CaPtCdSn (Amm2)

The starting structure is that of CaPdIn2 (P2_1/m), with Pd replaced by Pt and In replaced by equal parts of Cd and Sn in one ordered arrangement.

We optimised the atoms and lattice with plane-wave PBEsol in VASP, keeping the symmetry. For comparison we relaxed it with the machine-learned potential MACE-MPA-0.

Computing times, on virtual CPUs of a shared server
Method | k-points | One run
PBEsol (VASP) | 10×5×10 | 4.2 min on 2 CPUs
MACE-MPA-0 | n/a | under 1 s on 1 CPU
One run is the wall time to compute the 8-atom cell from scratch, at fixed geometry with those k-points, plus any analysis of its bands, orbitals and charges, which differs between methods.

The density of states is a broadened average over interpolated bands, and can be 20% or more from the value at the Fermi level itself. A review of the runs doubts the density of states from PBEsol (VASP), as the k-mesh, or the interpolation on it, may be too coarse.

The crystal is orthorhombic (Amm2). Its primitive cell in POSCAR format:
CaPtCdSn
1.0
0 0 -4.3728
0 7.7681 0
5.1627 0 2.1864
Ca Cd Sn Pt
2 2 2 2
Direct
0.5721 0 0.1443
0.4313 0.5 0.8625
0.1374 0.6961 0.2748
0.1374 0.3039 0.2748
0.8543 0.8 0.7085
0.8543 0.2 0.7085
0.2915 0 0.583
0.7217 0.5 0.4435

Property | PBEsol | MACE-MPA-0
Formation energy (eV/atom) | −0.699 | −0.683
Volume per atom (Å³) | 21.92 | 22.81
Bulk modulus (GPa) | n/a | 62
Density of states at E_F (states/eV per atom) | 0.34 | n/a

It has no band gap in PBEsol.

At 0 K, MACE-MPA-0 finds no imaginary vibration in a supercell of 32 atoms.